Relaxed structures: GeC

Biaxial strain was applied to GeC in the (001) plane. Positive strain is tensile. The atoms and the rest of the lattice relaxed, so that the only stress is the imposed one.

GeC (F-43m), -2% biaxial strain in the (001) plane, relaxed in PBEsol (VASP):
{"group": "I-4m2", "cell": {"a": 3.163, "c": 4.627}, "sites": [["C", "2c", 0, 0.5, 0.25], ["Ge", "2a", 0, 0, 0]]}

GeC (F-43m), -1% biaxial strain in the (001) plane, relaxed in PBEsol (VASP):
{"group": "I-4m2", "cell": {"a": 3.195, "c": 4.595}, "sites": [["C", "2c", 0, 0.5, 0.25], ["Ge", "2a", 0, 0, 0]]}

GeC (F-43m), +2% biaxial strain in the (001) plane, other dimensions held, relaxed in PBEsol (VASP):
{"group": "I-4m2", "cell": {"a": 3.292, "c": 4.564}, "sites": [["C", "2c", 0, 0.5, 0.25], ["Ge", "2a", 0, 0, 0]]}
